Crystal record: NaLiCoS2 (Cm)

NaLiCoS2 was modelled from NaLiMnS2 (P3m1) by replacing Mn by Co.

Method
Structure relaxed by r2SCAN in our DFT code. Also run on that structure: G0W0@HSE06 (VASP). Relaxed separately: PBEsol (our DFT code).

Computing times, on virtual CPUs of a shared Intel Xeon server
Method | k-points | One run
r2SCAN (our DFT code) | 6×4×6 | 3.1 min on 2 CPUs
PBEsol (our DFT code) | 6×4×6 | 2 min on 2 CPUs
mBEEF (VASP) | 6×4×6 | not given
r2SCAN+rVV10 (our DFT code) | 6×4×6 | 1.9 min on 2 CPUs
HSE06 (our DFT code) | 3×2×3 | 3.5 min on 1 CPU
B3PW91 (VASP) | 3×2×3 | not given
G0W0@HSE06 (VASP) | 3×2×3 | not given
evGW@r2SCAN (VASP) | 3×2×3 | not given
PBEsol+DMFT (w2dynamics) | 10×10×6 | not given
One run is the wall time to compute the 10-atom cell from scratch, at fixed geometry with those k-points, plus any analysis of its bands, orbitals and charges, which differs between methods. Semilocal runs correct the energies, forces and stresses of HSE06 (our DFT code) for a coarse k-mesh, and a single run's time leaves them out. DMFT's k-points and times are for primitive cells, which can have fewer atoms, and one run covers its bands and all the iterations of its loop.

The relaxed crystal lies within 0.1 Å of the higher symmetry P3m1. In a test of crystals so near a higher symmetry, about one in twenty had stopped over 1 meV per atom short of its minimum. The G0W0@HSE06 k-mesh misses a band edge, which was reached by a step of 0.16 eV along the r2SCAN bands. The formation energy's elemental references include the S8 molecule. Bulk NaLiCoS2 was computed with one antiparallel order, which can lower its symmetry. At its relaxed geometry under PBEsol, the parallel order ends about 85 meV per magnetic atom higher, and no other order was tried. That test may not hold for r2SCAN, which finds much larger moments.

Structure
The crystal is monoclinic (Cm). Its 10-atom cell in POSCAR format:
NaLiCoS2
1.0
3.9106 0 0
0 6.7576 0.0045
-1.9553 3.3828 6.6752
Li Na S Co
2 2 4 2
Direct
0.1677 0.165 0.3354
0.6677 0.665 0.3354
0.9977 0.0026 0.9954
0.4977 0.5026 0.9954
0.353 0.982 0.706
0.6256 0.0411 0.2512
0.853 0.482 0.706
0.1256 0.5411 0.2512
0.7966 0.8686 0.5932
0.2966 0.3686 0.5932

Stability
At 0 K, PBEsol finds no imaginary vibration at the zone centre.

Properties
Property | Method and value
Band gap (eV) | r2SCAN gives 1.25, G0W0@HSE06 gives 3.97, PBEsol gives 0.00
Formation energy (eV/atom) | r2SCAN gives −1.068, PBEsol gives −0.794
Volume per atom (Å³) | r2SCAN gives 17.63, PBEsol gives 16.54
Bulk modulus (GPa) | r2SCAN gives 45, PBEsol gives 45

In r2SCAN the valence edge is mainly S p and Co d; the conduction edge is mainly Co d. evGW@r2SCAN tends to overestimate gaps. The self-consistent evGW@r2SCAN in the program VASP gives a band gap of 3.57 eV. Dynamical mean-field theory (PBEsol+DMFT in w2dynamics; U = 7.3 eV and J = 0.88 eV on Co d; a static U of 3 eV on S p) describes the paramagnet at 600 K. Such results depend on U and J, and a gap is typically 0.6 eV off. The paramagnet is an insulator, whose states are 63% Co d just below the gap and 84% just above. It has a gap of about 3.0 eV and unscreened d moments of up to 2.8 μB.